Orthorhombic Sc2AuAg from first principles

Sc2AuAg was modelled from Zr2AuAg (Pmma) by replacing Zr by Sc.

Structure relaxed by r2SCAN in the program VASP. Relaxed separately: PBEsol (VASP) and the machine-learned potential PET-OMAD-S.

Computing times, on virtual CPUs of a shared AMD EPYC server
Method | k-points | One run
r2SCAN (VASP) | 8×8×6 | not given
r2SCAN (GPAW) | 8×8×6 | 17 min on 8 CPUs
PBEsol (VASP) | 8×8×6 | not given
PET-OMAD-S | n/a | under 1 s on 1 CPU
One run is the wall time to compute the 8-atom cell from scratch, at fixed geometry with those k-points, plus any analysis of its bands, orbitals and charges, which differs between methods.

The density of states is a broadened average over interpolated bands, and can be 20% or more from the value at the Fermi level itself.

{"space_group": "Pmma (No. 51)", "abc_angstrom": [5.115, 5.101, 6.251], "angles": [90, 90, 90], "sites": [["Sc", "2e", 0.25, 0, 0.1631], ["Sc", "2f", 0.75, 0.5, 0.1727], ["Ag", "2e", 0.25, 0, 0.626], ["Au", "2f", 0.25, 0.5, 0.3541]]}

Property | Method and value
Formation energy (eV/atom) | r2SCAN gives −0.445, PBEsol gives −0.425, PET-OMAD-S gives −0.456
Volume per atom (Å³) | r2SCAN gives 20.39, PBEsol gives 19.64, PET-OMAD-S gives 19.50
Bulk modulus (GPa) | PET-OMAD-S gives 86
Density of states at E_F (states/eV per atom) | r2SCAN gives 1.26, PBEsol gives 1.43

It has no band gap in r2SCAN, and the states at the Fermi level are mainly Sc d.

At 0 K, PET-OMAD-S finds no imaginary vibration in a supercell of 64 atoms.